Relaxed structures: CdZn4Te5

Films of CdZn4Te5 with (010) faces were cut to different thicknesses. Each has the bulk's composition, and bare surfaces. Indices refer to the conventional cell of the ordered crystal (Cm). On the cubic axes of the simpler crystal in which Zn and Cd aren't told apart, (010) is of the type {110}. The in-plane lattice was held at the bulk's, and all atoms relaxed.

CdZn4Te5 (Cm), relaxed in r2SCAN+D4:
{"group": "Cm", "cell": {"a": 14.474, "b": 4.357, "c": 10.703, "beta": 119.36}, "sites": [["Cd", "2a", 0.2982, 0.5, 0.698], ["Te", "2a", 0.0026, 0, 0.2546], ["Te", "2a", 0.0884, 0.5, 0.647], ["Te", "2a", 0.203, 0, 0.0474], ["Te", "2a", 0.2958, 0.5, 0.4339], ["Te", "2a", 0.411, 0, 0.8687], ["Zn", "2a", 0.1038, 0.5, 0.9032], ["Zn", "2a", 0.1972, 0, 0.2905], ["Zn", "2a", 0.4038, 0, 0.1096], ["Zn", "2a", 0.4963, 0.5, 0.4972]]}

The (010) surface of CdZn4Te5 (Cm), 4.3 Å film, relaxed in HSE06:
20
Lattice="13.2355 -0.0047 0 -2.9664 10.3805 0 0 0 15.1709" pbc="T T F"
Te 12.033 0.366 6.192
Te 0.087 4.501 6.195
Te 1.684 8.879 6.186
Te 6.168 2.538 6.4
Te 7.528 6.676 6.386
Zn 0.495 2.107 7.152
Cd 1.957 6.301 7.203
Zn 9.345 8.364 7.219
Zn 6.4 0.085 7.291
Zn 7.873 4.276 7.361
Zn -0.228 9.469 7.809
Zn 11.534 5.273 7.88
Cd 10.058 1.109 7.968
Zn 4.21 3.176 7.952
Zn 5.63 7.295 8.018
Te 2.394 1.488 8.785
Te -1.933 7.73 8.771
Te 9.785 3.686 8.985
Te 3.932 5.559 8.979
Te 5.221 9.689 8.976

The (010) surface of CdZn4Te5 (Cm), 4.3 Å film, relaxed in PBEsol:
20
Lattice="13.059 -0.0001 0 -2.9233 10.2474 0 0 0 15.1709" pbc="T T F"
Te 11.88 0.363 6.181
Te 0.087 4.438 6.196
Te 1.665 8.771 6.186
Te 6.085 2.509 6.395
Te 7.43 6.594 6.375
Zn 0.488 2.075 7.168
Cd 1.931 6.223 7.224
Zn 9.221 8.261 7.226
Zn 6.314 0.09 7.302
Zn 7.768 4.227 7.366
Zn -0.223 9.351 7.805
Cd 9.923 1.1 7.947
Zn 4.154 3.137 7.945
Zn 11.381 5.214 7.869
Zn 5.556 7.199 8.003
Te 2.363 1.47 8.796
Te -1.906 7.633 8.776
Te 9.656 3.648 8.985
Te 3.889 5.486 8.99
Te 5.155 9.562 8.975

The (010) surface of CdZn4Te5 (Cm), 4.3 Å film, relaxed in r2SCAN:
20
Lattice="13.1694 -0.0012 0 -2.9489 10.3333 0 0 0 15.1709" pbc="T T F"
Te 11.985 0.359 6.181
Te 0.081 4.474 6.2
Te 1.68 8.847 6.182
Te 6.144 2.531 6.407
Te 7.494 6.649 6.393
Zn 0.488 2.092 7.156
Cd 1.944 6.276 7.222
Zn 9.3 8.329 7.224
Zn 6.364 0.09 7.295
Zn 7.835 4.264 7.372
Zn -0.225 9.431 7.799
Cd 10.003 1.109 7.949
Zn 4.19 3.163 7.947
Zn 11.474 5.256 7.876
Zn 5.599 7.258 8.015
Te 2.384 1.483 8.778
Te -1.915 7.698 8.764
Te 9.739 3.68 8.989
Te 3.926 5.526 8.99
Te 5.191 9.64 8.971

The (010) surface of CdZn4Te5 (Cm), 4.3 Å film, relaxed in r2SCAN+D4:
20
Lattice="13.1192 -0.0028 0 -2.9389 10.2913 0 0 0 15.1709" pbc="T T F"
Te 11.938 0.355 6.17
Te 0.075 4.458 6.189
Te 1.671 8.81 6.171
Te 6.121 2.521 6.395
Te 7.462 6.621 6.387
Zn 0.487 2.085 7.152
Cd 1.938 6.248 7.223
Zn 9.266 8.294 7.225
Zn 6.341 0.088 7.293
Zn 7.807 4.245 7.374
Zn -0.222 9.392 7.797
Cd 9.967 1.101 7.947
Zn 4.176 3.149 7.946
Zn 11.431 5.232 7.878
Zn 5.577 7.229 8.019
Te 2.371 1.477 8.784
Te -1.908 7.668 8.775
Te 9.7 3.663 9
Te 3.909 5.502 9.001
Te 5.166 9.602 8.982

The (010) surface of CdZn4Te5 (Cm), 6.5 Å film, relaxed in HSE06:
30
Lattice="13.2355 -0.0047 0 -2.9664 10.3805 0 0 0 17.3417" pbc="T T F"
Te 11.918 0.409 6.218
Te -0.123 4.554 6.323
Te 1.401 8.977 6.316
Te 5.915 2.608 6.351
Te 7.391 6.762 6.355
Zn 0.503 2.112 6.943
Cd 1.939 6.319 6.86
Zn 6.357 0.125 6.966
Zn 7.815 4.272 6.967
Zn 9.372 8.34 6.96
Cd 10.564 0.911 8.671
Te 2.384 1.534 8.671
Zn 4.66 3.022 8.671
Te 9.693 3.636 8.671
Zn -1.271 5.085 8.671
Te 3.945 5.604 8.671
Zn 6.13 7.164 8.671
Te -1.983 7.705 8.671
Zn 0.192 9.331 8.671
Te 5.217 9.721 8.671
Zn 6.357 0.125 10.376
Zn 0.503 2.112 10.399
Zn 7.815 4.272 10.375
Zn 9.372 8.34 10.382
Cd 1.939 6.319 10.482
Te 5.915 2.608 10.991
Te -0.123 4.554 11.019
Te 7.391 6.762 10.987
Te 1.401 8.977 11.026
Te 11.918 0.409 11.124

The (010) surface of CdZn4Te5 (Cm), 6.5 Å film, relaxed in PBEsol:
30
Lattice="13.059 -0.0001 0 -2.9233 10.2474 0 0 0 17.3417" pbc="T T F"
Te 11.76 0.405 6.224
Te -0.14 4.494 6.336
Te 1.375 8.876 6.331
Te 5.83 2.578 6.365
Te 7.289 6.683 6.369
Cd 1.897 6.245 6.917
Zn 6.266 0.129 7.019
Zn 0.485 2.088 6.991
Zn 7.699 4.224 7.019
Zn 9.242 8.24 7.011
Cd 10.456 0.895 8.671
Te 2.368 1.512 8.671
Zn 4.617 2.97 8.671
Te 9.584 3.589 8.671
Zn -1.236 5.02 8.671
Te 3.915 5.522 8.671
Zn 6.07 7.065 8.671
Te -1.933 7.604 8.671
Zn 0.209 9.211 8.671
Te 5.174 9.588 8.671
Zn 6.266 0.129 10.323
Zn 7.699 4.224 10.323
Zn 9.242 8.24 10.331
Zn 0.485 2.088 10.35
Cd 1.897 6.245 10.425
Te 5.83 2.578 10.977
Te -0.14 4.494 11.005
Te 7.289 6.683 10.973
Te 1.375 8.876 11.011
Te 11.76 0.405 11.117

The (010) surface of CdZn4Te5 (Cm), 6.5 Å film, relaxed in r2SCAN:
30
Lattice="13.1694 -0.0012 0 -2.9489 10.3333 0 0 0 17.3417" pbc="T T F"
Te 11.874 0.4 6.212
Te -0.135 4.527 6.328
Te 1.391 8.952 6.322
Te 5.89 2.599 6.357
Te 7.361 6.734 6.362
Cd 1.918 6.296 6.887
Zn 6.317 0.131 6.995
Zn 0.49 2.103 6.967
Zn 7.767 4.259 6.996
Zn 9.325 8.304 6.987
Cd 10.534 0.899 8.671
Te 2.374 1.533 8.671
Zn 4.647 3.003 8.671
Te 9.649 3.621 8.671
Zn -1.261 5.06 8.671
Te 3.943 5.573 8.671
Zn 6.112 7.129 8.671
Te -1.961 7.669 8.671
Zn 0.197 9.296 8.671
Te 5.197 9.672 8.671
Zn 6.317 0.131 10.347
Zn 7.767 4.259 10.345
Zn 0.49 2.103 10.375
Zn 9.325 8.304 10.355
Cd 1.918 6.296 10.454
Te 5.89 2.599 10.984
Te -0.135 4.527 11.014
Te 7.361 6.734 10.98
Te 1.391 8.952 11.02
Te 11.874 0.4 11.13

The (010) surface of CdZn4Te5 (Cm), 6.5 Å film, relaxed in r2SCAN+D4:
30
Lattice="13.1192 -0.0028 0 -2.9389 10.2913 0 0 0 17.3417" pbc="T T F"
Te 11.824 0.399 6.207
Te -0.141 4.512 6.325
Te 1.377 8.917 6.32
Te 5.862 2.588 6.355
Te 7.327 6.707 6.359
Cd 1.914 6.269 6.888
Zn 6.295 0.128 6.995
Zn 0.49 2.096 6.966
Zn 7.739 4.239 6.996
Zn 9.291 8.268 6.986
Cd 10.502 0.891 8.671
Te 2.365 1.528 8.671
Zn 4.633 2.986 8.671
Te 9.613 3.603 8.671
Zn -1.253 5.039 8.671
Te 3.93 5.548 8.671
Zn 6.094 7.098 8.671
Te -1.954 7.638 8.671
Zn 0.198 9.257 8.671
Te 5.178 9.631 8.671
Zn 6.295 0.128 10.347
Zn 7.739 4.239 10.346
Zn 0.49 2.096 10.376
Zn 9.291 8.268 10.356
Cd 1.914 6.269 10.453
Te 5.862 2.588 10.987
Te -0.141 4.512 11.016
Te 7.327 6.707 10.982
Te 1.377 8.917 11.022
Te 11.824 0.399 11.134

The (010) surface of CdZn4Te5 (Cm), 8.7 Å film, relaxed in HSE06:
40
Lattice="13.2355 -0.0047 0 -2.9664 10.3805 0 0 0 19.5126" pbc="T T F"
Te 11.954 0.408 6.127
Te 5.934 2.602 6.309
Te -0.133 4.554 6.277
Te 7.384 6.763 6.305
Te 1.389 8.974 6.25
Zn 6.293 0.13 7.044
Zn 0.459 2.13 7.016
Cd 1.873 6.34 6.966
Zn 9.312 8.366 7.021
Zn 7.763 4.3 7.059
Cd 10.446 0.968 8.425
Zn 4.581 3.035 8.528
Zn -1.376 5.136 8.523
Zn 6.031 7.206 8.522
Zn 0.078 9.351 8.505
Te 2.335 1.552 8.734
Te 3.899 5.609 8.717
Te -2.067 7.732 8.733
Te 5.156 9.742 8.73
Te 9.627 3.673 8.762
Te 12 0.417 10.796
Te 6.034 2.54 10.78
Te 0.021 4.554 10.783
Te 7.47 6.74 10.779
Te 1.526 8.865 10.75
Zn 0.896 2.018 10.991
Zn 8.179 4.158 11.008
Zn 9.716 8.223 10.985
Zn 3.758 10.324 10.99
Cd 2.345 6.16 11.088
Cd 9.974 1.148 12.547
Zn 4.177 3.178 12.492
Zn 11.427 5.318 12.468
Zn 5.594 7.318 12.497
Zn -0.338 9.493 12.453
Te 2.25 1.575 13.207
Te -2.167 7.795 13.203
Te 5.002 9.742 13.235
Te 9.49 3.781 13.262
Te 3.853 5.6 13.386

The (010) surface of CdZn4Te5 (Cm), 8.7 Å film, relaxed in PBEsol:
40
Lattice="13.059 -0.0001 0 -2.9233 10.2474 0 0 0 19.5126" pbc="T T F"
Te 11.799 0.404 6.144
Te 5.85 2.574 6.333
Te -0.146 4.493 6.305
Te 7.282 6.685 6.329
Te 1.358 8.872 6.279
Cd 1.829 6.268 7.036
Zn 6.196 0.136 7.1
Zn 0.441 2.104 7.071
Zn 7.648 4.255 7.114
Zn 9.181 8.266 7.074
Cd 10.324 0.954 8.438
Zn 4.533 2.987 8.545
Zn -1.344 5.07 8.544
Zn 5.966 7.113 8.538
Zn 0.086 9.23 8.527
Te 3.865 5.531 8.735
Te 5.098 9.614 8.746
Te 2.313 1.532 8.754
Te 9.508 3.63 8.78
Te -2.027 7.63 8.753
Te 1.517 8.754 10.733
Te 11.856 0.407 10.777
Te 5.964 2.506 10.76
Te 0.03 4.49 10.766
Te 7.381 6.656 10.758
Zn 0.898 1.99 10.975
Zn 8.077 4.106 10.986
Zn 9.601 8.11 10.968
Zn 3.724 10.194 10.969
Cd 2.333 6.078 11.075
Zn 4.113 3.143 12.438
Zn 11.263 5.26 12.413
Zn 5.509 7.228 12.441
Zn -0.343 9.379 12.399
Cd 9.82 1.144 12.476
Te 2.214 1.561 13.184
Te 9.349 3.748 13.233
Te -2.142 7.698 13.179
Te 4.922 9.617 13.207
Te 3.808 5.527 13.369

The (010) surface of CdZn4Te5 (Cm), 8.7 Å film, relaxed in r2SCAN:
40
Lattice="13.1694 -0.0012 0 -2.9489 10.3333 0 0 0 19.5126" pbc="T T F"
Te 11.913 0.398 6.12
Te 5.908 2.595 6.322
Te -0.147 4.526 6.292
Te 7.35 6.736 6.318
Te 1.373 8.949 6.259
Zn 0.448 2.12 7.038
Cd 1.846 6.32 7.002
Zn 9.263 8.33 7.043
Zn 6.248 0.138 7.068
Zn 7.717 4.289 7.088
Cd 10.409 0.96 8.421
Zn 4.57 3.017 8.539
Zn -1.364 5.11 8.538
Zn 6.012 7.173 8.533
Zn 0.08 9.313 8.513
Te 2.327 1.55 8.735
Te 3.895 5.579 8.721
Te -2.049 7.695 8.734
Te 5.131 9.694 8.727
Te 9.58 3.662 8.769
Te 1.521 8.829 10.743
Te 11.954 0.412 10.792
Te 6.01 2.527 10.778
Te 0.021 4.528 10.786
Te 7.438 6.716 10.778
Zn 0.901 2.007 10.98
Zn 8.139 4.146 10.999
Zn 9.68 8.183 10.974
Zn 3.746 10.276 10.974
Cd 2.35 6.128 11.091
Zn 11.358 5.304 12.445
Zn -0.343 9.457 12.424
Cd 9.905 1.153 12.511
Zn 4.153 3.164 12.47
Zn 5.558 7.286 12.475
Te 2.24 1.57 13.194
Te -2.151 7.762 13.191
Te 4.963 9.692 13.22
Te 9.432 3.782 13.254
Te 3.854 5.566 13.392

The (010) surface of CdZn4Te5 (Cm), 8.7 Å film, relaxed in r2SCAN+D4:
40
Lattice="13.1192 -0.0028 0 -2.9389 10.2913 0 0 0 19.5126" pbc="T T F"
Te 11.869 0.395 6.117
Te 5.882 2.585 6.321
Te -0.152 4.511 6.293
Te 7.318 6.709 6.319
Te 1.36 8.913 6.259
Zn 0.447 2.113 7.044
Cd 1.839 6.294 7.014
Zn 9.228 8.294 7.049
Zn 6.223 0.135 7.073
Zn 7.688 4.27 7.095
Cd 10.372 0.954 8.417
Zn 4.554 3.002 8.539
Zn -1.357 5.089 8.541
Zn 5.99 7.143 8.534
Zn 0.079 9.274 8.514
Te 2.319 1.544 8.741
Te 3.88 5.555 8.731
Te -2.042 7.663 8.742
Te 5.111 9.654 8.732
Te 9.544 3.645 8.776
Te 1.515 8.792 10.736
Te 11.909 0.408 10.782
Te 5.987 2.516 10.771
Te 0.021 4.51 10.781
Te 7.409 6.688 10.772
Zn 0.9 1.999 10.979
Zn 8.108 4.127 10.998
Zn 9.645 8.146 10.974
Zn 3.733 10.233 10.972
Cd 2.343 6.101 11.096
Zn 11.313 5.279 12.439
Zn -0.341 9.417 12.417
Cd 9.868 1.147 12.498
Zn 4.138 3.15 12.463
Zn 5.538 7.257 12.469
Te 2.227 1.565 13.194
Te -2.147 7.732 13.192
Te 4.938 9.655 13.219
Te 9.389 3.766 13.254
Te 3.84 5.542 13.396
